Relaxed structures: KNi2Se2

Biaxial strain was applied to KNi2Se2 in the (001) plane. Positive strain is tensile. The atoms and the rest of the lattice relaxed, so that the only stress is the imposed one.

KNi2Se2 (I4/mmm), +0.8% biaxial strain in the (001) plane, relaxed in PBEsol (VASP):
{"group": "I4/mmm", "cell": {"a": 3.907, "c": 12.661}, "sites": [["K", "2a", 0, 0, 0], ["Ni", "4d", 0, 0.5, 0.25], ["Se", "4e", 0, 0, 0.353]]}

KNi2Se2 (I4/mmm), +0.8% biaxial strain in the (001) plane, relaxed in PBE (CP2K):
{"group": "I4/mmm", "cell": {"a": 3.993, "c": 12.996}, "sites": [["K", "2a", 0, 0, 0], ["Ni", "4d", 0, 0.5, 0.25], ["Se", "4e", 0, 0, 0.3511]]}

KNi2Se2 (I4/mmm), +1.6% biaxial strain in the (001) plane, relaxed in PBEsol (VASP):
{"group": "I4/mmm", "cell": {"a": 3.938, "c": 12.52}, "sites": [["K", "2a", 0, 0, 0], ["Ni", "4d", 0, 0.5, 0.25], ["Se", "4e", 0, 0, 0.3526]]}

KNi2Se2 (I4/mmm), +1.6% biaxial strain in the (001) plane, relaxed in PBE (CP2K):
{"group": "I4/mmm", "cell": {"a": 4.025, "c": 12.86}, "sites": [["K", "2a", 0, 0, 0], ["Ni", "4d", 0, 0.5, 0.25], ["Se", "4e", 0, 0, 0.3506]]}

KNi2Se2 (I4/mmm), +2.4% biaxial strain in the (001) plane, relaxed in PBEsol (VASP):
{"group": "I4/mmm", "cell": {"a": 3.969, "c": 12.384}, "sites": [["K", "2a", 0, 0, 0], ["Ni", "4d", 0, 0.5, 0.25], ["Se", "4e", 0, 0, 0.3521]]}

KNi2Se2 (I4/mmm), +2.4% biaxial strain in the (001) plane, relaxed in PBE (CP2K):
{"group": "I4/mmm", "cell": {"a": 4.056, "c": 12.732}, "sites": [["K", "2a", 0, 0, 0], ["Ni", "4d", 0, 0.5, 0.25], ["Se", "4e", 0, 0, 0.3499]]}

KNi2Se2 (I4/mmm), +2.4% biaxial strain in the (001) plane, other dimensions held, relaxed in PBEsol (VASP):
{"group": "I4/mmm", "cell": {"a": 3.969, "c": 12.809}, "sites": [["K", "2a", 0, 0, 0], ["Ni", "4d", 0, 0.5, 0.25], ["Se", "4e", 0, 0, 0.3497]]}

KNi2Se2 (I4/mmm), +2.4% biaxial strain in the (001) plane, other dimensions held, relaxed in PBE (CP2K):
{"group": "I4/mmm", "cell": {"a": 4.056, "c": 13.136}, "sites": [["K", "2a", 0, 0, 0], ["Ni", "4d", 0, 0.5, 0.25], ["Se", "4e", 0, 0, 0.3478]]}
